Relaxed structures: BPS4

In BPS4, one B atom in 5 was replaced by Si, Ge or Hg. All runs used one cell of 30 atoms, in which the atoms and the lattice relaxed.

Si substituting for B in BPS4 (I-4), 1 in 5, relaxed in r2SCAN (VASP):
{"group": "I-4", "cell": {"a": 11.992, "c": 8.175}, "sites": [["B", "8g", 0.1007, 0.1988, 0.2521], ["P", "2a", 0, 0, 0], ["P", "8g", 0.1046, 0.7055, 0.4904], ["S", "8g", 0.0275, 0.8547, 0.1304], ["S", "8g", 0.0437, 0.3276, 0.3665], ["S", "8g", 0.0562, 0.3573, 0.8801], ["S", "8g", 0.0717, 0.8479, 0.6241], ["S", "8g", 0.2327, 0.2489, 0.1381], ["Si", "2d", 0, 0.5, 0.75]]}

Si substituting for B in BPS4 (I-4), 1 in 5, relaxed in PBEsol (Quantum ESPRESSO):
{"group": "I-4", "cell": {"a": 11.844, "c": 8.131}, "sites": [["B", "8g", 0.1006, 0.6988, 0.5023], ["P", "2c", 0, 0.5, 0.25], ["P", "8g", 0.1047, 0.2054, 0.7403], ["S", "8g", 0.0299, 0.3524, 0.3816], ["S", "8g", 0.0461, 0.8302, 0.6162], ["S", "8g", 0.0546, 0.8538, 0.1305], ["S", "8g", 0.0691, 0.3498, 0.8754], ["S", "8g", 0.235, 0.7466, 0.3894], ["Si", "2a", 0, 0, 0]]}

Si substituting for B in BPS4 (I-4), 1 in 5, relaxed in PBE (SIESTA):
{"group": "I-4", "cell": {"a": 12.022, "c": 8.329}, "sites": [["B", "8g", 0.1011, 0.6987, 0.502], ["P", "2c", 0, 0.5, 0.25], ["P", "8g", 0.1046, 0.2053, 0.7402], ["S", "8g", 0.0287, 0.3528, 0.3812], ["S", "8g", 0.0459, 0.8293, 0.6151], ["S", "8g", 0.0541, 0.8546, 0.1295], ["S", "8g", 0.0699, 0.3496, 0.875], ["S", "8g", 0.2345, 0.7467, 0.3888], ["Si", "2a", 0, 0, 0]]}

Ge substituting for B in BPS4 (I-4), 1 in 5, spin-polarized, relaxed in r2SCAN (VASP):
{"group": "I-4", "cell": {"a": 12.095, "c": 8.272}, "sites": [["B", "8g", 0.102, 0.6984, 0.5074], ["Ge", "2a", 0, 0, 0], ["P", "2c", 0, 0.5, 0.25], ["P", "8g", 0.11, 0.206, 0.7334], ["S", "8g", 0.0233, 0.3562, 0.3812], ["S", "8g", 0.0393, 0.8259, 0.6178], ["S", "8g", 0.0653, 0.8469, 0.1511], ["S", "8g", 0.0745, 0.3464, 0.867], ["S", "8g", 0.236, 0.7513, 0.4058]]}

Ge substituting for B in BPS4 (I-4), 1 in 5, spin-polarized, relaxed in PBEsol (Quantum ESPRESSO):
{"group": "I-4", "cell": {"a": 11.974, "c": 8.205}, "sites": [["B", "8g", 0.1018, 0.1984, 0.2576], ["Ge", "2d", 0, 0.5, 0.75], ["P", "2a", 0, 0, 0], ["P", "8g", 0.1101, 0.7056, 0.4836], ["S", "8g", 0.0253, 0.854, 0.1321], ["S", "8g", 0.0412, 0.3281, 0.3674], ["S", "8g", 0.0628, 0.3434, 0.9011], ["S", "8g", 0.0723, 0.848, 0.618], ["S", "8g", 0.2378, 0.2495, 0.1574]]}

Ge substituting for B in BPS4 (I-4), 1 in 5, spin-polarized, relaxed in PBE (SIESTA):
{"group": "I-4", "cell": {"a": 12.094, "c": 8.458}, "sites": [["B", "8g", 0.1028, 0.6982, 0.5076], ["Ge", "2a", 0, 0, 0], ["P", "2c", 0, 0.5, 0.25], ["P", "8g", 0.1101, 0.2064, 0.7322], ["S", "8g", 0.0242, 0.3542, 0.3823], ["S", "8g", 0.0411, 0.8276, 0.6161], ["S", "8g", 0.0636, 0.8431, 0.1541], ["S", "8g", 0.0722, 0.3477, 0.868], ["S", "8g", 0.2389, 0.7494, 0.4074]]}

Hg substituting for B in BPS4 (I-4), 1 in 5, relaxed in r2SCAN (VASP):
{"group": "I-4", "cell": {"a": 12.025, "c": 8.39}, "sites": [["B", "8g", 0.1027, 0.6983, 0.5098], ["Hg", "2a", 0, 0, 0], ["P", "2c", 0, 0.5, 0.25], ["P", "8g", 0.1119, 0.2066, 0.7314], ["S", "8g", 0.0233, 0.3565, 0.383], ["S", "8g", 0.0383, 0.8264, 0.6173], ["S", "8g", 0.0691, 0.8386, 0.154], ["S", "8g", 0.0742, 0.3472, 0.8646], ["S", "8g", 0.238, 0.7502, 0.4095]]}

Hg substituting for B in BPS4 (I-4), 1 in 5, relaxed in PBEsol (Quantum ESPRESSO):
{"group": "I-4", "cell": {"a": 11.845, "c": 8.359}, "sites": [["B", "8g", 0.1027, 0.1981, 0.2593], ["Hg", "2d", 0, 0.5, 0.75], ["P", "2a", 0, 0, 0], ["P", "8g", 0.1119, 0.7061, 0.482], ["S", "8g", 0.0261, 0.8541, 0.1343], ["S", "8g", 0.0406, 0.329, 0.3664], ["S", "8g", 0.066, 0.3352, 0.9035], ["S", "8g", 0.071, 0.8487, 0.6165], ["S", "8g", 0.2405, 0.2479, 0.1598]]}

Hg substituting for B in BPS4 (I-4), 1 in 5, relaxed in PBE (SIESTA):
{"group": "I-4", "cell": {"a": 11.988, "c": 8.566}, "sites": [["B", "8g", 0.1036, 0.6984, 0.5095], ["Hg", "2a", 0, 0, 0], ["P", "2c", 0, 0.5, 0.25], ["P", "8g", 0.1119, 0.2062, 0.7317], ["S", "8g", 0.0248, 0.354, 0.3841], ["S", "8g", 0.0406, 0.8288, 0.6163], ["S", "8g", 0.0667, 0.8354, 0.1538], ["S", "8g", 0.0715, 0.3484, 0.8664], ["S", "8g", 0.2412, 0.7487, 0.4103]]}
